Relaxed structures: CaB2H8

In CaB2H8, one Ca atom in 4 was replaced by Sr, Ag or Ba. All runs used one cell of 44 atoms, in which the atoms and the lattice relaxed.

CaB2H8 (P42/m), relaxed in r2SCAN (VASP):
{"group": "P4_2/m", "cell": {"a": 6.655, "c": 4.374}, "sites": [["B", "4j", 0.1857, 0.7238, 0], ["Ca", "2d", 0, 0.5, 0.5], ["H", "4j", 0.0129, 0.665, 0], ["H", "4j", 0.0944, 0.1702, 0.5], ["H", "8k", 0.2765, 0.6649, 0.226]]}

CaB2H8 (P42/m), relaxed in AM05 (VASP):
{"group": "P4_2/m", "cell": {"a": 6.713, "c": 4.331}, "sites": [["B", "4j", 0.1856, 0.7175, 0], ["Ca", "2d", 0, 0.5, 0.5], ["H", "4j", 0.0096, 0.6668, 0], ["H", "4j", 0.1001, 0.1754, 0.5], ["H", "8k", 0.2743, 0.6554, 0.23]]}

CaB2H8 (P42/m), relaxed in OFR2 (VASP):
{"group": "P4_2/m", "cell": {"a": 6.592, "c": 4.339}, "sites": [["B", "4j", 0.1833, 0.7234, 0], ["Ca", "2d", 0, 0.5, 0.5], ["H", "4j", 0.0068, 0.666, 0], ["H", "4j", 0.0917, 0.1694, 0.5], ["H", "8k", 0.2754, 0.6623, 0.229]]}

Sr substituting for Ca in CaB2H8 (P42/m), 1 in 4, relaxed in r2SCAN (VASP):
{"group": "C2/m", "cell": {"a": 13.4, "b": 8.876, "c": 9.476, "beta": 134.73}, "sites": [["B", "4i", 0.0199, 0.5, 0.8162], ["B", "4i", 0.0271, 0, 0.8264], ["B", "8j", 0.2092, 0.2582, 0.7256], ["Ca", "2d", 0, 0.5, 0.5], ["Ca", "4g", 0, 0.25, 0], ["H", "4i", 0.0746, 0, 0.992], ["H", "4i", 0.0781, 0.5, 0.9885], ["H", "4i", 0.1156, 0.5, 0.8269], ["H", "4i", 0.1287, 0, 0.8504], ["H", "8j", 0.0464, 0.1114, 0.2676], ["H", "8j", 0.0545, 0.3885, 0.2724], ["H", "8j", 0.0933, 0.2563, 0.664], ["H", "8j", 0.211, 0.2422, 0.0951], ["H", "8j", 0.2253, 0.3708, 0.6694], ["H", "8j", 0.2278, 0.1479, 0.6689], ["Sr", "2c", 0, 0, 0.5]]}

Sr substituting for Ca in CaB2H8 (P42/m), 1 in 4, relaxed in PBEsol (GPAW):
{"group": "C2/m", "cell": {"a": 13.162, "b": 8.731, "c": 9.318, "beta": 134.76}, "sites": [["B", "4i", 0.0206, 0.5, 0.8127], ["B", "4i", 0.028, 0, 0.8249], ["B", "8j", 0.2124, 0.2577, 0.7303], ["Ca", "2d", 0, 0.5, 0.5], ["Ca", "4g", 0, 0.25, 0], ["H", "4i", 0.0742, 0, 0.9933], ["H", "4i", 0.0755, 0.5, 0.9869], ["H", "4i", 0.1234, 0.5, 0.8335], ["H", "4i", 0.1348, 0, 0.8555], ["H", "8j", 0.047, 0.1141, 0.2734], ["H", "8j", 0.055, 0.3857, 0.2813], ["H", "8j", 0.0916, 0.2565, 0.6611], ["H", "8j", 0.2103, 0.2441, 0.0867], ["H", "8j", 0.2332, 0.3735, 0.6783], ["H", "8j", 0.2343, 0.1451, 0.675], ["Sr", "2c", 0, 0, 0.5]]}

Sr substituting for Ca in CaB2H8 (P42/m), 1 in 4, relaxed in AM05 (VASP):
{"group": "C2/m", "cell": {"a": 13.482, "b": 8.811, "c": 9.537, "beta": 134.81}, "sites": [["B", "4i", 0.0175, 0.5, 0.8166], ["B", "4i", 0.0242, 0, 0.8243], ["B", "8j", 0.2076, 0.2594, 0.7216], ["Ca", "2d", 0, 0.5, 0.5], ["Ca", "4g", 0, 0.2501, 0], ["H", "4i", 0.0747, 0, 0.9926], ["H", "4i", 0.0806, 0.5, 0.992], ["H", "4i", 0.1117, 0.5, 0.8233], ["H", "4i", 0.1258, 0, 0.8476], ["H", "8j", 0.0499, 0.1132, 0.2691], ["H", "8j", 0.0577, 0.3869, 0.2707], ["H", "8j", 0.0929, 0.2566, 0.6654], ["H", "8j", 0.2106, 0.2389, 0.098], ["H", "8j", 0.2209, 0.3734, 0.6612], ["H", "8j", 0.2256, 0.147, 0.6646], ["Sr", "2c", 0, 0, 0.5]]}

Sr substituting for Ca in CaB2H8 (P42/m), 1 in 4, relaxed in OFR2 (VASP):
{"group": "C2/m", "cell": {"a": 13.245, "b": 8.805, "c": 9.366, "beta": 134.52}, "sites": [["B", "4i", 0.022, 0.5, 0.8189], ["B", "4i", 0.0291, 0, 0.8291], ["B", "8j", 0.2084, 0.2581, 0.725], ["Ca", "2d", 0, 0.5, 0.5], ["Ca", "4g", 0, 0.2502, 0], ["H", "4i", 0.0784, 0, 0.9982], ["H", "4i", 0.0817, 0.5, 0.9944], ["H", "4i", 0.1188, 0.5, 0.8284], ["H", "4i", 0.1316, 0, 0.8514], ["H", "8j", 0.0461, 0.1128, 0.2664], ["H", "8j", 0.0539, 0.3871, 0.2711], ["H", "8j", 0.0911, 0.2559, 0.6648], ["H", "8j", 0.2103, 0.2413, 0.0927], ["H", "8j", 0.2238, 0.3721, 0.6658], ["H", "8j", 0.2275, 0.1461, 0.6675], ["Sr", "2c", 0, 0, 0.5]]}

Ba substituting for Ca in CaB2H8 (P42/m), 1 in 4, relaxed in r2SCAN (VASP):
{"group": "C2/m", "cell": {"a": 13.505, "b": 9.07, "c": 9.583, "beta": 134.58}, "sites": [["B", "4i", 0.0202, 0.5, 0.8189], ["B", "4i", 0.0348, 0, 0.8412], ["B", "8j", 0.2125, 0.2674, 0.7258], ["Ba", "2c", 0, 0, 0.5], ["Ca", "2d", 0, 0.5, 0.5], ["Ca", "4g", 0, 0.2494, 0], ["H", "4i", 0.077, 0, 0.0015], ["H", "4i", 0.0811, 0.5, 0.9908], ["H", "4i", 0.112, 0.5, 0.8227], ["H", "4i", 0.1368, 0, 0.8681], ["H", "8j", 0.0379, 0.109, 0.2541], ["H", "8j", 0.0539, 0.3908, 0.2667], ["H", "8j", 0.0964, 0.2639, 0.6614], ["H", "8j", 0.2107, 0.2366, 0.0976], ["H", "8j", 0.2299, 0.3799, 0.6756], ["H", "8j", 0.2324, 0.162, 0.6682]]}

Ba substituting for Ca in CaB2H8 (P42/m), 1 in 4, relaxed in PBEsol (GPAW):
{"group": "C2/m", "cell": {"a": 13.268, "b": 8.927, "c": 9.435, "beta": 134.6}, "sites": [["B", "4i", 0.1953, 0, 0.1605], ["B", "4i", 0.2061, 0.5, 0.1866], ["B", "8j", 0.0161, 0.2332, 0.7317], ["Ba", "2d", 0, 0.5, 0.5], ["Ca", "2c", 0, 0, 0.5], ["Ca", "4g", 0, 0.2492, 0], ["H", "4i", 0.0739, 0, 0.9975], ["H", "4i", 0.09, 0.5, 0.0131], ["H", "4i", 0.2092, 0, 0.8281], ["H", "4i", 0.2305, 0.5, 0.8722], ["H", "8j", 0.0514, 0.1176, 0.3133], ["H", "8j", 0.0633, 0.3406, 0.3247], ["H", "8j", 0.0644, 0.2357, 0.6588], ["H", "8j", 0.1215, 0.2391, 0.9112], ["H", "8j", 0.2199, 0.1115, 0.2594], ["H", "8j", 0.2215, 0.388, 0.2774]]}

Ba substituting for Ca in CaB2H8 (P42/m), 1 in 4, relaxed in AM05 (VASP):
{"group": "C2/m", "cell": {"a": 13.616, "b": 9.01, "c": 9.619, "beta": 134.71}, "sites": [["B", "4i", 0.1947, 0, 0.1653], ["B", "4i", 0.1969, 0.5, 0.1807], ["B", "8j", 0.0128, 0.2308, 0.724], ["Ba", "2d", 0, 0.5, 0.5], ["Ca", "2c", 0, 0, 0.5], ["Ca", "4g", 0, 0.2492, 0], ["H", "4i", 0.0763, 0, 0.0031], ["H", "4i", 0.0888, 0.5, 0.0052], ["H", "4i", 0.2122, 0, 0.8178], ["H", "4i", 0.2317, 0.5, 0.8647], ["H", "8j", 0.0568, 0.1175, 0.3322], ["H", "8j", 0.0632, 0.3386, 0.3321], ["H", "8j", 0.068, 0.2361, 0.6636], ["H", "8j", 0.1115, 0.2305, 0.9022], ["H", "8j", 0.2056, 0.3894, 0.2648], ["H", "8j", 0.2172, 0.1108, 0.2609]]}

Ba substituting for Ca in CaB2H8 (P42/m), 1 in 4, relaxed in OFR2 (VASP):
{"group": "C2/m", "cell": {"a": 13.355, "b": 8.987, "c": 9.477, "beta": 134.52}, "sites": [["B", "4i", 0.021, 0.5, 0.8199], ["B", "4i", 0.0354, 0, 0.8419], ["B", "8j", 0.2118, 0.2669, 0.7271], ["Ba", "2c", 0, 0, 0.5], ["Ca", "2d", 0, 0.5, 0.5], ["Ca", "4g", 0, 0.2498, 0], ["H", "4i", 0.0792, 0, 0.0056], ["H", "4i", 0.0833, 0.5, 0.995], ["H", "4i", 0.1145, 0.5, 0.8238], ["H", "4i", 0.1388, 0, 0.8681], ["H", "8j", 0.039, 0.1106, 0.2552], ["H", "8j", 0.0546, 0.3891, 0.2674], ["H", "8j", 0.0943, 0.2628, 0.664], ["H", "8j", 0.2093, 0.2347, 0.093], ["H", "8j", 0.2276, 0.3802, 0.672], ["H", "8j", 0.2326, 0.159, 0.6702]]}
